Relaxed structures: TiSi

One point defect at a time was put into TiSi: Si vacancy; Ti vacancy; O interstitial. The perfect cell has 32 atoms. Its lattice was held, and the atoms relaxed.

A neutral Si vacancy in TiSi (Pnma), 32-atom cell, relaxed in PBEsol:
31
Lattice="-6.4543 0 -4.964 6.4543 0 -4.964 0 -7.2419 -4.964" pbc="T T T"
Si 0.321 -6.337 -11.67
Si -2.96 -6.337 -10.654
Ti -1.152 -4.535 -10.571
Ti -5.325 -6.337 -9.281
Ti 1.115 -6.337 -9.28
Si 2.98 -4.612 -9.289
Ti 1.152 -2.733 -9.269
Si -3.514 -4.53 -9.2
Si -0.295 -4.523 -8.17
Si 6.178 -4.52 -8.166
Si -0.276 -0.911 -8.166
Ti -2.095 -6.337 -8.077
Ti 4.379 -6.337 -8.078
Ti -2.105 -2.709 -8.079
Ti 4.35 -2.722 -8.079
Ti -4.362 -4.52 -6.797
Ti 2.092 -4.526 -6.826
Ti -4.362 -0.906 -6.826
Ti 2.092 -0.912 -6.797
Si 0.251 -6.337 -6.708
Si -6.164 -2.717 -6.704
Si 0.291 -2.714 -6.704
Si -2.956 -2.726 -5.672
Si 3.498 -2.706 -5.672
Ti -1.135 -4.516 -5.602
Ti -1.152 -0.896 -5.607
Ti 5.32 -0.915 -5.602
Ti 1.152 -2.698 -4.305
Si 2.98 -0.82 -4.325
Si -3.514 -0.901 -4.236
Si -0.295 -0.908 -3.206

A neutral Ti vacancy in TiSi (Pnma), 32-atom cell, relaxed in PBEsol:
31
Lattice="-6.4543 0 -4.964 6.4543 0 -4.964 0 -7.2419 -4.964" pbc="T T T"
Si 0.28 -6.337 -11.681
Si 3.554 -6.337 -10.75
Si -2.893 -6.337 -10.645
Ti -1.126 -4.493 -10.602
Ti -5.305 -6.337 -9.3
Ti 1.138 -6.337 -9.289
Ti 1.145 -2.726 -9.304
Si 2.94 -4.554 -9.213
Si -3.404 -4.582 -9.143
Si -0.404 -4.583 -8.163
Si 6.19 -4.529 -8.174
Si -0.264 -0.902 -8.174
Ti 4.363 -6.337 -8.097
Ti 4.36 -2.752 -8.077
Ti -2.094 -2.68 -8.077
Ti 2.091 -4.557 -6.8
Ti -4.391 -4.523 -6.787
Si -6.166 -2.686 -6.756
Si 0.288 -2.746 -6.756
Ti -4.363 -0.875 -6.8
Ti 2.063 -0.908 -6.787
Si 0.236 -6.337 -6.709
Si -2.97 -2.701 -5.671
Si 3.484 -2.731 -5.671
Ti -1.134 -4.501 -5.577
Ti -1.126 -0.939 -5.638
Ti 5.32 -0.931 -5.577
Ti 1.145 -2.706 -4.34
Si 2.94 -0.877 -4.249
Si -3.404 -0.85 -4.179
Si -0.404 -0.849 -3.199

A neutral O interstitial in TiSi (Pnma), 32-atom cell, relaxed in PBEsol:
33
Lattice="-6.4543 0 -4.964 6.4543 0 -4.964 0 -7.2419 -4.964" pbc="T T T"
Si 0.251 -6.344 -11.688
Si -2.934 -6.36 -10.687
Ti -1.15 -4.526 -10.553
Si 3.476 -6.425 -10.547
Si -3.569 -4.526 -9.364
Ti 1.163 -6.389 -9.318
Ti -5.329 -6.327 -9.281
Ti 1.163 -2.663 -9.318
Si 2.941 -4.526 -9.204
Si -0.105 -4.526 -8.257
Si 6.129 -4.526 -8.172
Si -0.296 -0.918 -8.174
Ti 4.354 -6.354 -8.091
Ti -2.071 -6.234 -8.066
Ti -2.071 -2.819 -8.066
Ti 4.354 -2.698 -8.091
O -2.49 -4.526 -7.023
Ti -4.436 -4.526 -6.862
Ti 2.142 -4.526 -6.844
Ti -4.378 -0.928 -6.802
Ti 2.076 -0.883 -6.802
Si 0.323 -6.33 -6.735
Si -6.203 -2.708 -6.724
Si 0.323 -2.722 -6.735
Si 3.52 -2.693 -5.723
Ti -1.072 -4.526 -5.641
Si -2.978 -2.628 -5.583
Ti -1.125 -0.925 -5.611
Ti 5.329 -0.885 -5.611
Ti 1.126 -2.725 -4.317
Si 2.957 -0.971 -4.194
Si -3.497 -0.839 -4.194
Si -0.296 -0.892 -3.21
